WNb3C3 (R3m)

This crystal was built from TaNb3C3 (R3m; itself made from Nb4C3 by substitution) by replacing Ta by W.

How was it computed?
The geometry is from r2SCAN (our DFT code, 500 eV cutoff) under symmetry constraints. Values from PBEsol (our DFT code) follow a separate relaxation.

Computing times, on virtual CPUs of a shared AMD EPYC server
Method | k-points | One run
r2SCAN (our DFT code) | 12×12×12 | 2.1 min on 1 CPU
PBEsol (our DFT code) | 12×12×12 | 82 s on 1 CPU
r2SCAN+SOC (our DFT code) | 12×12×12 | 2.1 min on 2 CPUs
MS0 (VASP) | 12×12×12 | not given
HSE06 (our DFT code) | 10×10×10 | 75 s on 8 CPUs
HSE12s (our DFT code) | 10×10×10 | 88 s on 8 CPUs
One run is the wall time to compute the 7-atom cell from scratch, at fixed geometry with those k-points, plus any analysis of its bands, orbitals and charges, which differs between methods.

The formation energy's elemental references include diamond-cubic C. The resistivity is only the part that phonons cause in a perfect, ordered crystal, by the Boltzmann equation with harmonic phonons and no thermal expansion. In tests, half of 74 compounds measured 1.1 to 2 times r2SCAN's value, or 1.2 to 2.1 times PBEsol's, in part from their defects. A quarter measured more, carbides often several times as much, and a few about a third less than was computed. Spin-orbit coupling is left out, and can matter with W: in tests with Ta, W, Re, Ir and Pt, leaving it out put the resistivity 4 to 36% low. The mean over directions is the inverse of the mean conductivity, and is near a polycrystal's value.

Where are the atoms?
{"space_group": "R3m (No. 160, hexagonal axes)", "abc_angstrom": [3.111, 3.111, 30.37], "angles": [90, 90, 120], "sites": [["C", "3a", 0, 0, 0.4958], ["C", "3a", 0, 0, 0.0068], ["C", "3a", 0, 0, 0.9156], ["Nb", "3a", 0, 0, 0.6272], ["Nb", "3a", 0, 0, 0.7887], ["Nb", "3a", 0, 0, 0.2055], ["W", "3a", 0, 0, 0.3754]]}

What does the calculation predict?
Property | Method and value
Formation energy (eV/atom) | r2SCAN gives −0.504, PBEsol gives −0.473
Volume per atom (Å³) | r2SCAN gives 12.12, PBEsol gives 11.89
Resistivity from phonons at 300 K (mean over directions), in μΩ cm | r2SCAN gives 41.8, PBEsol gives 35.5
Bulk modulus (GPa) | PBEsol gives 295

It has no band gap in r2SCAN, and the states at the Fermi level are mainly Nb d and W d. It has none in HSE06 or HSE12s either. MS0 in the program VASP disagrees on the formation energy, giving −0.333 eV/atom.

What is known of its stability?
At 0 K, r2SCAN finds no imaginary vibration in a supercell of 875 atoms.